Relaxed structures: Pb2Cd6S3Se5

In Pb2Cd6S3Se5, one S atom in 6 (site 2 of 3) was replaced by N, F or Te. All runs used one cell of 32 atoms, in which the atoms and the lattice relaxed.

Pb2Cd6S3Se5 (Cm), relaxed in PBEsol:
{"group": "Cm", "cell": {"a": 28.981, "b": 4.311, "c": 7.624, "beta": 104.25}, "sites": [["Cd", "2a", 0.124, 0, 0.4254], ["Cd", "2a", 0.1287, 0.5, 0.9898], ["Cd", "2a", 0.2577, 0.5, 0.4182], ["Cd", "2a", 0.3679, 0, 0.7079], ["Cd", "2a", 0.3717, 0.5, 0.2123], ["Cd", "2a", 0.4987, 0, 0.1646], ["Pb", "2a", 0.0089, 0, 0.6784], ["Pb", "2a", 0.2346, 0, 0.8963], ["S", "2a", 0.0899, 0.5, 0.2556], ["S", "2a", 0.2179, 0.5, 0.0893], ["S", "2a", 0.3469, 0.5, 0.5175], ["Se", "2a", 0.1169, 0, 0.7762], ["Se", "2a", 0.2167, 0, 0.4963], ["Se", "2a", 0.3414, 0, 0.017], ["Se", "2a", 0.4626, 0, 0.8125], ["Se", "2a", 0.4664, 0.5, 0.2945]]}

N substituting for S (site 2 of 3) in Pb2Cd6S3Se5 (Cm), 1 in 6, relaxed in PBEsol:
32
Lattice="0.0059 8.5094 -0.0006 1.852 4.2566 -7.2416 -14.3648 2.1176 -0.0824" pbc="T T T"
Se -2.886 6.386 -7.241
Se -2.851 10.63 -7.216
Cd -9.008 8.51 -7.092
S -6.463 8.503 -6.583
S -6.4 12.77 -6.635
Cd -12.789 12.761 -6.085
Cd -12.426 8.498 -6.015
Cd -2.216 4.269 -5.82
Cd -2.184 8.492 -5.82
N -10.359 8.504 -5.396
S -10.378 12.765 -5.311
Se 0.358 4.324 -5.208
Se 0.383 8.447 -5.195
Cd -9.876 6.669 -4.326
Cd -9.888 10.345 -4.331
Cd -5.838 4.25 -4.192
Cd -5.765 8.51 -4.169
Se -7.248 10.614 -3.755
Se -7.24 6.402 -3.734
S -3.447 4.245 -3.54
S -3.387 8.51 -3.526
Pb -13.465 6.34 -2.482
Pb -13.481 10.635 -2.463
Cd -3.168 2.132 -2.108
Cd -3.197 6.368 -2.128
Se -10.55 6.339 -1.617
Se -10.567 10.675 -1.625
Se -0.659 6.356 -1.376
Se -0.651 2.128 -1.285
Pb -7.625 2.151 -0.884
Pb -7.603 6.354 -0.863
Cd -10.736 8.507 -0.093

Te substituting for S (site 2 of 3) in Pb2Cd6S3Se5 (Cm), 1 in 6, relaxed in PBEsol:
32
Lattice="0.0133 8.7034 -0.0069 1.9177 4.3605 -7.4259 -14.5837 2.1535 -0.0197" pbc="T T T"
Se -2.755 10.892 -7.362
Se -2.677 6.526 -7.31
S -6.358 8.665 -6.796
S -6.47 13.073 -6.732
Cd 1.278 6.541 -6.298
Cd 1.591 10.885 -6.202
Cd -2.258 4.322 -5.871
Cd -2.295 8.742 -5.878
Te -10.589 8.698 -5.545
S -10.505 13.047 -5.538
Se 0.298 8.76 -5.273
Se 0.322 4.319 -5.25
Cd -5.905 4.364 -4.306
Cd -5.984 8.692 -4.335
Cd -9.797 6.394 -4.167
Cd -9.769 10.999 -4.177
Se -7.231 6.507 -3.683
Se -7.203 10.904 -3.71
S -3.507 4.359 -3.595
S -3.564 8.688 -3.612
Pb -13.723 6.491 -2.422
Pb -13.715 10.848 -2.45
Cd -3.32 2.161 -2.233
Cd -3.258 6.533 -2.195
Se -10.765 6.529 -1.651
Se -10.767 10.845 -1.679
Se -0.769 2.161 -1.49
Se -0.701 6.521 -1.396
Pb -7.446 2.119 -0.742
Pb -7.548 6.543 -0.747
Cd -10.653 4.321 -0.192
Cd -10.771 8.702 -0.067
